Tetragonal HfZrSn2Se8 from first principles

HfZrSn2Se8 was modelled from HfZrSn2S8 (I-4m2; itself made from HfSiO4 by substitution) by replacing S by Se.

Method
Our DFT code relaxed the cell in r2SCAN, with our DFT code's soft PAW datasets, plane waves to 500 eV, Gaussian smearing of 0.1 eV. A copy was also relaxed with the hybrid HSE06 (our DFT code), PBEsol (our DFT code) and the machine-learned potential MACE-MPA-0.

Computing times, on virtual CPUs of a shared AMD EPYC server
Method | k-points | One run
r2SCAN (our DFT code) | 5×5×5 | 2.1 min on 1 CPU
r2SCAN (GPAW) | 5×5×5 | not given
PBEsol (our DFT code) | 5×5×5 | 64 s on 1 CPU
HSE06 (our DFT code) | 5×5×5 | 1.9 min on 8 CPUs
MACE-MPA-0 | n/a | under 1 s on 1 CPU
One run is the wall time to compute the 12-atom cell from scratch, at fixed geometry with those k-points, plus any analysis of its bands, orbitals and charges, which differs between methods.

A machine-learned potential finds that this structure, once disturbed, distorts and gains at least 16 meV per atom. The density of states is a broadened average over interpolated bands, and can be 20% or more from the value at the Fermi level itself.

Structure
Tetragonal, I-4m2 (No. 119), with a = 8.809 Å, c = 8.537 Å
Se 8i (0, 0.187, 0.276), 8i (0.311, 0, 0.027)
Zr 2c (0, 1/2, 1/4)
Sn 2d (1/2, 0, 1/4), 2b (0, 0, 1/2)
Hf 2a (0, 0, 0)

Properties
Property | Method and value
Band gap (eV) | r2SCAN gives 0.36, HSE06 gives 0.80, PBEsol gives 0.00
Formation energy (eV/atom) | r2SCAN gives −0.773, HSE06 gives −0.758, PBEsol gives −0.652, MACE-MPA-0 gives −0.621
Volume per atom (Å³) | r2SCAN gives 27.60, HSE06 gives 27.41, PBEsol gives 27.04, MACE-MPA-0 gives 28.41
Density of states within 0.4 eV of E_F (states/eV per atom) | PBEsol gives 0.26
Highest phonon at Γ (cm⁻¹) | PBEsol gives 274, MACE-MPA-0 gives 197

In r2SCAN the gap is indirect; the valence edge is mainly Se p; the conduction edge is mainly Sn s and Se p. GAM in the program VASP disagrees on the formation energy, giving −0.350 eV/atom.

Stability
At 0 K, PBEsol finds it unstable, with imaginary vibration at the zone centre (down to 58i cm⁻¹).